Relaxed structures: Ga2AsSb

In Ga2AsSb, one As atom in 7 was replaced by P, S or Ge. All runs used one cell of 28 atoms, in which the atoms and the lattice relaxed.

P substituting for As in Ga2AsSb (R3m), 1 in 7, relaxed in PBEsol (VASP):
{"group": "R3", "cell": {"a": 10.996, "c": 20.392}, "sites": [["As", "9b", 0.0488, 0.809, 0.827], ["As", "9b", 0.1425, 0.4266, 0.1612], ["Ga", "3a", 0, 0, 0.2769], ["Ga", "3a", 0, 0, 0.7904], ["Ga", "9b", 0.047, 0.809, 0.9469], ["Ga", "9b", 0.0486, 0.8108, 0.4572], ["Ga", "9b", 0.1423, 0.4279, 0.2813], ["Ga", "9b", 0.1483, 0.4357, 0.7913], ["P", "3a", 0, 0, 0.1608], ["Sb", "3a", 0, 0, 0.661], ["Sb", "9b", 0.0468, 0.8106, 0.3272], ["Sb", "9b", 0.1435, 0.4299, 0.6615]]}

S substituting for As in Ga2AsSb (R3m), 1 in 7, relaxed in PBEsol (VASP):
{"group": "R3", "cell": {"a": 11.096, "c": 20.3}, "sites": [["As", "9b", 0.048, 0.2378, 0.6485], ["As", "9b", 0.141, 0.7126, 0.983], ["Ga", "3a", 0, 0, 0.3514], ["Ga", "3a", 0, 0, 0.864], ["Ga", "9b", 0.0459, 0.2372, 0.5277], ["Ga", "9b", 0.0482, 0.2411, 0.0179], ["Ga", "9b", 0.1419, 0.7134, 0.8626], ["Ga", "9b", 0.1445, 0.7144, 0.3522], ["S", "3a", 0, 0, 0.9825], ["Sb", "3a", 0, 0, 0.4814], ["Sb", "9b", 0.0464, 0.2356, 0.1484], ["Sb", "9b", 0.1434, 0.7146, 0.4833]]}

Ge substituting for As in Ga2AsSb (R3m), 1 in 7, relaxed in PBEsol (VASP):
{"group": "R3", "cell": {"a": 10.984, "c": 20.562}, "sites": [["As", "9b", 0.0467, 0.2382, 0.6498], ["As", "9b", 0.1437, 0.7148, 0.9821], ["Ga", "3a", 0, 0, 0.3516], ["Ga", "3a", 0, 0, 0.8648], ["Ga", "9b", 0.0472, 0.2339, 0.0178], ["Ga", "9b", 0.0489, 0.2386, 0.5308], ["Ga", "9b", 0.1418, 0.7137, 0.3517], ["Ga", "9b", 0.1436, 0.7144, 0.863], ["Ge", "3a", 0, 0, 0.9822], ["Sb", "3a", 0, 0, 0.4812], ["Sb", "9b", 0.0483, 0.2401, 0.1474], ["Sb", "9b", 0.1432, 0.7137, 0.4807]]}
